Relaxed structures: Sc2H2ClBr3

In Sc2H2ClBr3, one Br atom in 12 (site 3 of 3) was replaced by S, Se or Te. All runs used one cell of 32 atoms, in which the atoms and the lattice relaxed.

Sc2H2ClBr3 (P3m1), relaxed in r2SCAN+D3(BJ):
{"group": "P3m1", "cell": {"a": 3.555, "c": 13.603}, "sites": [["Br", "1b", "1/3", "2/3", 0.1386], ["Br", "1b", "1/3", "2/3", 0.8678], ["Br", "1c", "2/3", "1/3", 0.6278], ["Cl", "1c", "2/3", "1/3", 0.3697], ["H", "1b", "1/3", "2/3", 0.4938], ["H", "1c", "2/3", "1/3", 0.0032], ["Sc", "1a", 0, 0, 0.0034], ["Sc", "1a", 0, 0, 0.4917]]}

S substituting for Br (site 3 of 3) in Sc2H2ClBr3 (P3m1), 1 in 12, spin-polarized, relaxed in r2SCAN+D3(BJ):
{"group": "P3m1", "cell": {"a": 7.118, "c": 13.433}, "sites": [["Br", "1b", "1/3", "2/3", 0.1382], ["Br", "1b", "1/3", "2/3", 0.8648], ["Br", "3d", 0.3323, 0.1661, 0.8641], ["Br", "3d", 0.3337, 0.1669, 0.1378], ["Br", "3d", 0.5008, 0.0017, 0.6316], ["Cl", "1a", 0, 0, 0.3667], ["Cl", "3d", 0.5007, 0.0013, 0.3722], ["H", "1a", 0, 0, 0.001], ["H", "1b", "1/3", "2/3", 0.4989], ["H", "3d", 0.3349, 0.1675, 0.4987], ["H", "3d", 0.5001, 0.0001, 0.0007], ["S", "1a", 0, 0, 0.6117], ["Sc", "1c", "2/3", "1/3", 0.0009], ["Sc", "1c", "2/3", "1/3", 0.4935], ["Sc", "3d", 0.1636, 0.3271, 0.4962], ["Sc", "3d", 0.1666, 0.3331, 0.0014]]}

S substituting for Br (site 3 of 3) in Sc2H2ClBr3 (P3m1), 1 in 12, spin-polarized, relaxed in rVV10:
{"group": "P3m1", "cell": {"a": 7.193, "c": 13.414}, "sites": [["Br", "1b", "1/3", "2/3", 0.141], ["Br", "1b", "1/3", "2/3", 0.8628], ["Br", "3d", 0.332, 0.166, 0.8619], ["Br", "3d", 0.3338, 0.1669, 0.1406], ["Br", "3d", 0.5009, 0.0018, 0.6337], ["Cl", "1a", 0, 0, 0.3647], ["Cl", "3d", 0.5005, 0.001, 0.3701], ["H", "1a", 0, 0, 0.0014], ["H", "1b", "1/3", "2/3", 0.4989], ["H", "3d", 0.3354, 0.1677, 0.498], ["H", "3d", 0.5001, 0.0002, 0.001], ["S", "1a", 0, 0, 0.6132], ["Sc", "1c", "2/3", "1/3", 0.0012], ["Sc", "1c", "2/3", "1/3", 0.4926], ["Sc", "3d", 0.1633, 0.3267, 0.4958], ["Sc", "3d", 0.1666, 0.3331, 0.0019]]}

Se substituting for Br (site 3 of 3) in Sc2H2ClBr3 (P3m1), 1 in 12, spin-polarized, relaxed in r2SCAN+D3(BJ):
{"group": "P3m1", "cell": {"a": 7.123, "c": 13.492}, "sites": [["Br", "1b", "1/3", "2/3", 0.1383], ["Br", "1b", "1/3", "2/3", 0.8658], ["Br", "3d", 0.3328, 0.1664, 0.8656], ["Br", "3d", 0.3335, 0.1668, 0.1381], ["Br", "3d", 0.5005, 0.0009, 0.6295], ["Cl", "1a", 0, 0, 0.3674], ["Cl", "3d", 0.5017, 0.0034, 0.3708], ["H", "1a", 0, 0, 0.0018], ["H", "1b", "1/3", "2/3", 0.4948], ["H", "3d", 0, 0.5, 0.0016], ["H", "3d", 0.3315, 0.1657, 0.4984], ["Sc", "1c", "2/3", "1/3", 0.0019], ["Sc", "1c", "2/3", "1/3", 0.4927], ["Sc", "3d", 0.1658, 0.3317, 0.4932], ["Sc", "3d", 0.1666, 0.3332, 0.0021], ["Se", "1a", 0, 0, 0.6238]]}

Se substituting for Br (site 3 of 3) in Sc2H2ClBr3 (P3m1), 1 in 12, spin-polarized, relaxed in rVV10:
{"group": "P3m1", "cell": {"a": 7.2, "c": 13.468}, "sites": [["Br", "1b", "1/3", "2/3", 0.141], ["Br", "1b", "1/3", "2/3", 0.8636], ["Br", "3d", 0.3327, 0.1663, 0.8632], ["Br", "3d", 0.3336, 0.1668, 0.1407], ["Br", "3d", 0.5005, 0.001, 0.6316], ["Cl", "1a", 0, 0, 0.3655], ["Cl", "3d", 0.5017, 0.0034, 0.3687], ["H", "1a", 0, 0, 0.002], ["H", "1b", "1/3", "2/3", 0.4945], ["H", "3d", 0.3316, 0.1658, 0.498], ["H", "3d", 0.5, 0.0001, 0.0017], ["Sc", "1c", "2/3", "1/3", 0.0022], ["Sc", "1c", "2/3", "1/3", 0.4921], ["Sc", "3d", 0.1657, 0.3315, 0.4928], ["Sc", "3d", 0.1666, 0.3332, 0.0024], ["Se", "1a", 0, 0, 0.6262]]}

Te substituting for Br (site 3 of 3) in Sc2H2ClBr3 (P3m1), 1 in 12, spin-polarized, relaxed in r2SCAN+D3(BJ):
{"group": "P3m1", "cell": {"a": 7.106, "c": 13.837}, "sites": [["Br", "1b", "1/3", "2/3", 0.1394], ["Br", "1b", "1/3", "2/3", 0.872], ["Br", "3d", 0.0005, 0.5002, 0.6233], ["Br", "3d", 0.333, 0.1665, 0.1393], ["Br", "3d", 0.3348, 0.1674, 0.8732], ["Cl", "1a", 0, 0, 0.3658], ["Cl", "3d", 0.5017, 0.0034, 0.3669], ["H", "1a", 0, 0, 0.0058], ["H", "1b", "1/3", "2/3", 0.4885], ["H", "3d", 0.0006, 0.5003, 0.0062], ["H", "3d", 0.3305, 0.1652, 0.4915], ["Sc", "1c", "2/3", "1/3", 0.0069], ["Sc", "1c", "2/3", "1/3", 0.4879], ["Sc", "3d", 0.1667, 0.3334, 0.4852], ["Sc", "3d", 0.1668, 0.3335, 0.0062], ["Te", "1a", 0, 0, 0.6424]]}

Te substituting for Br (site 3 of 3) in Sc2H2ClBr3 (P3m1), 1 in 12, spin-polarized, relaxed in rVV10:
{"group": "P3m1", "cell": {"a": 7.175, "c": 13.821}, "sites": [["Br", "1b", "1/3", "2/3", 0.142], ["Br", "1b", "1/3", "2/3", 0.8696], ["Br", "3d", 0.0002, 0.5001, 0.6258], ["Br", "3d", 0.3329, 0.1665, 0.142], ["Br", "3d", 0.3352, 0.1676, 0.8711], ["Cl", "1a", 0, 0, 0.3636], ["Cl", "3d", 0.5017, 0.0033, 0.3647], ["H", "1a", 0, 0, 0.006], ["H", "1b", "1/3", "2/3", 0.4885], ["H", "3d", 0.0007, 0.5004, 0.0065], ["H", "3d", 0.3309, 0.1654, 0.4908], ["Sc", "1c", "2/3", "1/3", 0.0074], ["Sc", "1c", "2/3", "1/3", 0.4872], ["Sc", "3d", 0.1665, 0.333, 0.4846], ["Sc", "3d", 0.1668, 0.3336, 0.0064], ["Te", "1a", 0, 0, 0.6447]]}
